Computed properties of W2CoIrNi2Si6 (Fmm2)

This crystal was built from WCoNiSi3 (Pmm2; itself made from CoSi2 by substitution) by replacing 50% of the Co by Ir in an ordered pattern.

r2SCAN: meta-GGA DFT, gave the structure
HSE06: hybrid DFT, relaxed for itself
PBEsol: plane-wave DFT, relaxed for itself

Computing times, on virtual CPUs of a shared Intel Xeon server
Method | k-points | One run
r2SCAN | 6×6×6 | 3.5 min on 1 CPU
PBEsol | 6×6×6 | 2.3 min on 1 CPU
r2SCAN (second run) | 6×6×6 | 2.6 min on 1 CPU
HSE06 | 6×6×6 | 2.8 min on 6 CPUs
HISS | 6×6×6 | 2.6 min on 6 CPUs
One run is the wall time to compute the 12-atom cell from scratch, at fixed geometry with those k-points, plus any analysis of its bands, orbitals and charges, which differs between methods.

The properties listed below are for a state with no moment on Co or Ni. HSE06 tends to make a metal's bands too wide and its moments too large, so a GGA is often nearer to measurement. The density of states is a broadened average over interpolated bands, and can be 20% or more from the value at the Fermi level itself.

data_W2CoIrNi2Si6
_symmetry_space_group_name_H-M 'Fmm2'
_symmetry_Int_Tables_number 42
_cell_length_a 7.807
_cell_length_b 7.886
_cell_length_c 11.17
_cell_angle_alpha 90
_cell_angle_beta 90
_cell_angle_gamma 90
loop_
_atom_site_label
_atom_site_fract_x
_atom_site_fract_y
_atom_site_fract_z
Si1 0 0.2588 0.1282
Si2 0.2416 0 0.3697
Si3 0.2587 0 0.1264
Ir1 0 0 0.9999
Co1 0 0 0.5044
Ni1 0.25 0.25 0.2486
W1 0 0.2382 0.3749

At 0 K, r2SCAN finds no imaginary vibration at the zone centre.

Formation energy (eV/atom): r2SCAN gives −0.193, HSE06 gives −0.155, PBEsol gives −0.270
Volume per atom (Å³): r2SCAN gives 14.33, HSE06 gives 14.15, PBEsol gives 14.27
Bulk modulus (GPa): PBEsol gives 184
Density of states within 0.4 eV of E_F (states/eV per atom): r2SCAN gives 0.59, HSE06 gives 0.41, PBEsol gives 0.61
Shear modulus (GPa): PBEsol gives 65
Debye temperature from elasticity (K): PBEsol gives 376

It has no band gap in r2SCAN. It has none in HSE06 or HISS either.